Computed properties of Na2ReF6 (P-3m1)

Na2ReF6 was modelled from K2ReF6 (P-3m1) by replacing K by Na.

We optimised the atoms and lattice with plane-wave PBEsol in GPAW, keeping the symmetry. We then ran the hybrid HSE06 (Quantum ESPRESSO) on the result. For comparison we relaxed it with the machine-learned potential SevenNet-0+D3(BJ).

Computing times, on virtual CPUs of a shared AMD EPYC server
Method | k-points | One run
PBEsol (GPAW) | 5×5×6 | 1.8 min on 2 CPUs
OFR2 (VASP) | 5×5×6 | not given
HSE06 (Quantum ESPRESSO) | 3×3×3 | not given
SevenNet-0+D3(BJ) | n/a | under 1 s on 1 CPU
One run is the wall time to compute the 9-atom cell from scratch, at fixed geometry with those k-points, plus any analysis of its bands, orbitals and charges, which differs between methods.

A machine-learned potential finds that this structure, once disturbed, distorts and gains at least 77 meV per atom. Spin-orbit coupling is left out of the properties listed below, though the crystal holds Re. The spins were started parallel, and another order may lie lower.

The crystal is trigonal (P-3m1). Its primitive cell in fractional coordinates:
a, b, c = 5.662, 5.662, 4.153 Å; α, β, γ = 90°, 90°, 120°
F 0.172 0.828 0.7618
F 0.828 0.172 0.2382
F 0.172 0.3439 0.7618
F 0.828 0.6561 0.2382
F 0.6561 0.828 0.7618
F 0.3439 0.172 0.2382
Na 0.3333 0.6667 0.3148
Na 0.6667 0.3333 0.6852
Re 0 0 0

Re has 6 F at 1.96 Å.

At 0 K, PBEsol finds it unstable against strain.

Property | PBEsol | HSE06 | SevenNet-0+D3(BJ)
Band gap (eV) | 1.22 | 3.72 | n/a
Formation energy (eV/atom) | −2.329 | n/a | −2.346
Spin moment per atom (μB) | 0.33 | 0.33 | n/a
Volume per atom (Å³) | 12.81 | n/a | 12.96
Harmonic-mean electron mass (m_e) | 3.019 | n/a | n/a

In PBEsol the valence edge is mainly Re d and F p; the conduction edge is mainly Re d.